Relaxed structures: LiAsF6

In LiAsF6, one As atom in 4 was replaced by Si, Sn or Sb. All runs used one cell of 32 atoms, in which the atoms and the lattice relaxed.

LiAsF6 (R-3), relaxed in r2SCAN (VASP):
{"group": "R-3", "cell": {"a": 4.883, "c": 13.037}, "sites": [["As", "3a", 0, 0, 0], ["F", "18f", 0.0268, 0.3935, 0.744], ["Li", "3b", 0, 0, 0.5]]}

Si substituting for As in LiAsF6 (R-3), 1 in 4, spin-polarized, relaxed in r2SCAN (VASP):
{"group": "R-3", "cell": {"a": 9.765, "c": 12.981}, "sites": [["As", "9e", 0, 0.5, 0], ["F", "18f", 0.013, 0.8165, 0.256], ["F", "18f", 0.0144, 0.3172, 0.2551], ["F", "18f", 0.0245, 0.8732, 0.9247], ["F", "18f", 0.029, 0.1799, 0.4105], ["Li", "3b", 0, 0, 0.5], ["Li", "9d", 0, 0.5, 0.5], ["Si", "3a", 0, 0, 0]]}

Si substituting for As in LiAsF6 (R-3), 1 in 4, spin-polarized, relaxed in PBEsol (VASP):
{"group": "R-3", "cell": {"a": 10.086, "c": 13.071}, "sites": [["As", "9e", 0, 0.5, 0], ["F", "18f", 0.012, 0.8077, 0.2571], ["F", "18f", 0.0164, 0.3101, 0.2535], ["F", "18f", 0.0355, 0.1803, 0.41], ["F", "18f", 0.0372, 0.8854, 0.9251], ["Li", "3b", 0, 0, 0.5], ["Li", "9d", 0, 0.5, 0.5], ["Si", "3a", 0, 0, 0]]}

Si substituting for As in LiAsF6 (R-3), 1 in 4, spin-polarized, relaxed in WC (SIESTA):
{"group": "R-3", "cell": {"a": 9.676, "c": 13.263}, "sites": [["As", "9e", 0, 0.5, 0], ["F", "18f", 0.0024, 0.3513, 0.9225], ["F", "18f", 0.0156, 0.8298, 0.2548], ["F", "18f", 0.0175, 0.1805, 0.4102], ["F", "18f", 0.0193, 0.867, 0.9254], ["Li", "3b", 0, 0, 0.5], ["Li", "9d", 0, 0.5, 0.5], ["Si", "3a", 0, 0, 0]]}

Sn substituting for As in LiAsF6 (R-3), 1 in 4, spin-polarized, relaxed in r2SCAN (VASP):
{"group": "R-3", "cell": {"a": 9.819, "c": 13.377}, "sites": [["As", "9e", 0, 0.5, 0], ["F", "18f", 0.0096, 0.3165, 0.2628], ["F", "18f", 0.0137, 0.8453, 0.9129], ["F", "18f", 0.0183, 0.8221, 0.2559], ["F", "18f", 0.0354, 0.1818, 0.4113], ["Li", "3b", 0, 0, 0.5], ["Li", "9d", 0, 0.5, 0.5], ["Sn", "3a", 0, 0, 0]]}

Sn substituting for As in LiAsF6 (R-3), 1 in 4, spin-polarized, relaxed in PBEsol (VASP):
{"group": "R-3", "cell": {"a": 10.206, "c": 13.423}, "sites": [["As", "9e", 0, 0.5, 0], ["F", "18f", 0.012, 0.3084, 0.2612], ["F", "18f", 0.0181, 0.8122, 0.2559], ["F", "18f", 0.0285, 0.8589, 0.9139], ["F", "18f", 0.0431, 0.1818, 0.4107], ["Li", "3b", 0, 0, 0.5], ["Li", "9d", 0, 0.5, 0.5], ["Sn", "3a", 0, 0, 0]]}

Sn substituting for As in LiAsF6 (R-3), 1 in 4, spin-polarized, relaxed in WC (SIESTA):
{"group": "R-3", "cell": {"a": 9.719, "c": 13.606}, "sites": [["As", "9e", 0, 0.5, 0], ["F", "18f", 0.0039, 0.3482, 0.9287], ["F", "18f", 0.005, 0.8369, 0.9129], ["F", "18f", 0.0193, 0.8344, 0.2559], ["F", "18f", 0.0235, 0.1823, 0.4115], ["Li", "3b", 0, 0, 0.5], ["Li", "9d", 0, 0.5, 0.5], ["Sn", "3a", 0, 0, 0]]}

Sb substituting for As in LiAsF6 (R-3), 1 in 4, relaxed in r2SCAN (VASP):
{"group": "R-3", "cell": {"a": 9.852, "c": 13.209}, "sites": [["As", "9e", 0, 0.5, 0], ["F", "18f", 0.0113, 0.3153, 0.2598], ["F", "18f", 0.0166, 0.8188, 0.2559], ["F", "18f", 0.0171, 0.8531, 0.9169], ["F", "18f", 0.0346, 0.1815, 0.4113], ["Li", "3b", 0, 0, 0.5], ["Li", "9d", 0, 0.5, 0.5], ["Sb", "3a", 0, 0, 0]]}

Sb substituting for As in LiAsF6 (R-3), 1 in 4, relaxed in PBEsol (VASP):
{"group": "R-3", "cell": {"a": 10.138, "c": 13.29}, "sites": [["As", "9e", 0, 0.5, 0], ["F", "18f", 0.0118, 0.3101, 0.26], ["F", "18f", 0.0176, 0.8134, 0.2552], ["F", "18f", 0.0237, 0.8602, 0.9172], ["F", "18f", 0.0407, 0.1817, 0.4111], ["Li", "3b", 0, 0, 0.5], ["Li", "9d", 0, 0.5, 0.5], ["Sb", "3a", 0, 0, 0]]}

Sb substituting for As in LiAsF6 (R-3), 1 in 4, relaxed in WC (SIESTA):
{"group": "R-3", "cell": {"a": 9.721, "c": 13.506}, "sites": [["As", "9e", 0, 0.5, 0], ["F", "18f", 0.0043, 0.8407, 0.9164], ["F", "18f", 0.0054, 0.3508, 0.9258], ["F", "18f", 0.0166, 0.8312, 0.2566], ["F", "18f", 0.0222, 0.1823, 0.4113], ["Li", "3b", 0, 0, 0.5], ["Li", "9d", 0, 0.5, 0.5], ["Sb", "3a", 0, 0, 0]]}
